Relaxed structures: Co3Al2GeO8

One point defect at a time was put into Co3Al2GeO8: O vacancy (next to 2 Al and 2 Co); Co vacancy (4-fold site). The perfect cell has 28 atoms. Its lattice was held, and the atoms relaxed.

Co3Al2GeO8 (Imm2), spin-polarized, relaxed in PBEsol:
{"group": "Imm2", "cell": {"a": 5.565, "b": 5.8, "c": 8.306}, "sites": [["Al", "4d", 0, 0.2429, 0.3751], ["Co", "2b", 0, 0.5, 0.7421], ["Co", "4c", 0.2276, 0, 0.6233], ["Ge", "2a", 0, 0, 0.0141], ["O", "4c", 0.2246, 0, 0.3801], ["O", "4c", 0.2385, 0.5, 0.3763], ["O", "4d", 0, 0.2523, 0.5999], ["O", "4d", 0, 0.2548, 0.1421]]}

A neutral O vacancy (next to 2 Al and 2 Co) in Co3Al2GeO8 (Imm2), 28-atom cell, spin-polarized, relaxed in PBEsol:
27
Lattice="-5.5646 0 0 0 -5.8004 0 0 0 8.3059" pbc="T T T"
Ge -5.559 0 0.117
O -2.797 -4.39 0.896
O -2.797 -1.411 0.896
Co -4.045 -2.9 1.026
Co -1.532 -2.9 1.039
O -5.551 -4.331 1.196
O -5.551 -1.47 1.196
Co -2.921 0 2.151
Al -0.038 -4.355 3.109
O -4.268 -2.9 3.091
Al -0.038 -1.445 3.109
O -1.181 0 3.126
O -1.34 -2.9 3.175
Ge -2.843 -2.9 4.282
O -5.444 -4.426 4.938
O -5.444 -1.374 4.938
Co -4.138 0 4.947
Co -1.293 0 5.172
O -2.808 -4.412 5.325
O -2.808 -1.388 5.325
Co -5.558 -2.9 6.113
Al -2.804 -4.321 7.314
O -4.033 -2.9 7.313
O -1.544 -2.9 7.276
Al -2.804 -1.479 7.314
O -4.112 0 7.294
O -1.468 0 7.296

A neutral Co vacancy (4-fold site) in Co3Al2GeO8 (Imm2), 28-atom cell, spin-polarized, relaxed in PBEsol:
27
Lattice="-5.5646 0 0 0 -5.8004 0 0 0 8.3059" pbc="T T T"
Ge 0 0 0.123
O -2.782 -4.144 0.834
O -2.782 -1.657 0.834
Co -4.126 -2.9 0.978
Co -1.439 -2.9 0.978
O 0 -4.268 1.153
O 0 -1.532 1.153
O -4.253 -2.9 3.037
O -1.312 -2.9 3.037
Al 0 -4.451 3.123
Al 0 -1.35 3.123
O -4.323 0 3.234
O -1.242 0 3.234
Ge -2.782 -2.9 4.173
O 0 -4.343 5.024
O 0 -1.457 5.024
Co -4.269 0 5.158
Co -1.295 0 5.158
O -2.782 -4.336 5.339
O -2.782 -1.464 5.339
Co 0 -2.9 6.138
Al -2.782 -4.302 7.289
Al -2.782 -1.498 7.289
O -4.091 0 7.303
O -1.474 0 7.303
O -4.069 -2.9 7.37
O -1.496 -2.9 7.37
